Relaxed structures: Ti8Al

In Ti8Al, one Ti atom in 24 (next to 2 Al and 10 Ti) was replaced by Hf or Ta. All runs used one cell of 27 atoms, in which the atoms and the lattice relaxed.

Ti8Al (I4/mmm), relaxed in HSE06:
{"group": "I4/mmm", "cell": {"a": 8.753, "c": 4.002}, "sites": [["Al", "2a", 0, 0, 0], ["Ti", "8h", 0.1688, 0.1688, 0.5], ["Ti", "8i", 0, 0.336, 0]]}

Hf substituting for Ti (next to 2 Al and 10 Ti) in Ti8Al (I4/mmm), 1 in 24, relaxed in r2SCAN:
{"group": "Fmm2", "cell": {"a": 12.016, "b": 12.435, "c": 12.456}, "sites": [["Al", "4a", 0, 0, 0.9999], ["Al", "8d", 0.1682, 0, 0.5016], ["Hf", "4a", 0, 0, 0.3337], ["Ti", "4a", 0, 0, 0.6662], ["Ti", "8c", 0, 0.1669, 0.5014], ["Ti", "8c", 0, 0.1677, 0.8335], ["Ti", "8c", 0, 0.1691, 0.1647], ["Ti", "8d", 0.1673, 0, 0.8332], ["Ti", "8d", 0.1681, 0, 0.1646], ["Ti", "16e", 0.1662, 0.1663, 0.0001], ["Ti", "16e", 0.1669, 0.1662, 0.6673], ["Ti", "16e", 0.1681, 0.1685, 0.333]]}

Hf substituting for Ti (next to 2 Al and 10 Ti) in Ti8Al (I4/mmm), 1 in 24, relaxed in PBEsol:
{"group": "Fmm2", "cell": {"a": 11.839, "b": 12.321, "c": 12.341}, "sites": [["Al", "4a", 0, 0, 0.9999], ["Al", "8d", 0.1682, 0, 0.5016], ["Hf", "4a", 0, 0, 0.3337], ["Ti", "4a", 0, 0, 0.6658], ["Ti", "8c", 0, 0.1666, 0.5015], ["Ti", "8c", 0, 0.1673, 0.8336], ["Ti", "8c", 0, 0.1691, 0.1646], ["Ti", "8d", 0.1672, 0, 0.8334], ["Ti", "8d", 0.1681, 0, 0.1642], ["Ti", "16e", 0.1662, 0.1661, 0.0003], ["Ti", "16e", 0.1669, 0.166, 0.6672], ["Ti", "16e", 0.1681, 0.1685, 0.3333]]}

Hf substituting for Ti (next to 2 Al and 10 Ti) in Ti8Al (I4/mmm), 1 in 24, relaxed in HSE06:
{"group": "Fmm2", "cell": {"a": 12.035, "b": 12.442, "c": 12.438}, "sites": [["Al", "4a", 0, 0, 0.9999], ["Al", "8d", 0.1689, 0, 0.498], ["Hf", "4a", 0, 0, 0.6669], ["Ti", "4a", 0, 0, 0.3313], ["Ti", "8c", 0, 0.1695, 0.1677], ["Ti", "8c", 0, 0.1696, 0.4989], ["Ti", "8c", 0, 0.1707, 0.834], ["Ti", "8d", 0.167, 0, 0.1695], ["Ti", "8d", 0.1684, 0, 0.8327], ["Ti", "16e", 0.1661, 0.1691, 0.9999], ["Ti", "16e", 0.1672, 0.167, 0.3315], ["Ti", "16e", 0.1683, 0.1696, 0.6686]]}

Ta substituting for Ti (next to 2 Al and 10 Ti) in Ti8Al (I4/mmm), 1 in 24, relaxed in r2SCAN:
{"group": "Fmm2", "cell": {"a": 11.955, "b": 12.384, "c": 12.448}, "sites": [["Al", "4a", 0, 0, 0.9988], ["Al", "8d", 0.1677, 0, 0.5006], ["Ta", "4a", 0, 0, 0.3355], ["Ti", "4a", 0, 0, 0.6654], ["Ti", "8c", 0, 0.1646, 0.5005], ["Ti", "8c", 0, 0.1672, 0.8325], ["Ti", "8c", 0, 0.1675, 0.1656], ["Ti", "8d", 0.1661, 0, 0.166], ["Ti", "8d", 0.1675, 0, 0.8333], ["Ti", "16e", 0.1661, 0.1666, 0.9998], ["Ti", "16e", 0.167, 0.1665, 0.334], ["Ti", "16e", 0.167, 0.1668, 0.667]]}

Ta substituting for Ti (next to 2 Al and 10 Ti) in Ti8Al (I4/mmm), 1 in 24, relaxed in PBEsol:
{"group": "Fmm2", "cell": {"a": 11.777, "b": 12.271, "c": 12.346}, "sites": [["Al", "4a", 0, 0, 0.9989], ["Al", "8d", 0.1678, 0, 0.5007], ["Ta", "4a", 0, 0, 0.3356], ["Ti", "4a", 0, 0, 0.6654], ["Ti", "8c", 0, 0.1646, 0.5007], ["Ti", "8c", 0, 0.1666, 0.8327], ["Ti", "8c", 0, 0.1675, 0.1656], ["Ti", "8d", 0.1664, 0, 0.1654], ["Ti", "8d", 0.1673, 0, 0.8334], ["Ti", "16e", 0.1661, 0.1664, 0.9999], ["Ti", "16e", 0.1668, 0.1665, 0.3341], ["Ti", "16e", 0.1672, 0.1664, 0.6667]]}

Ta substituting for Ti (next to 2 Al and 10 Ti) in Ti8Al (I4/mmm), 1 in 24, relaxed in HSE06:
{"group": "Fmm2", "cell": {"a": 11.959, "b": 12.403, "c": 12.428}, "sites": [["Al", "4a", 0, 0, 0.9983], ["Al", "8d", 0.1676, 0, 0.5008], ["Ta", "4a", 0, 0, 0.3332], ["Ti", "4a", 0, 0, 0.6685], ["Ti", "8c", 0, 0.1675, 0.5007], ["Ti", "8c", 0, 0.1683, 0.8313], ["Ti", "8c", 0, 0.1693, 0.1655], ["Ti", "8d", 0.1649, 0, 0.1687], ["Ti", "8d", 0.1681, 0, 0.8307], ["Ti", "16e", 0.166, 0.1691, 0.9997], ["Ti", "16e", 0.1671, 0.1679, 0.6685], ["Ti", "16e", 0.1673, 0.1681, 0.3329]]}
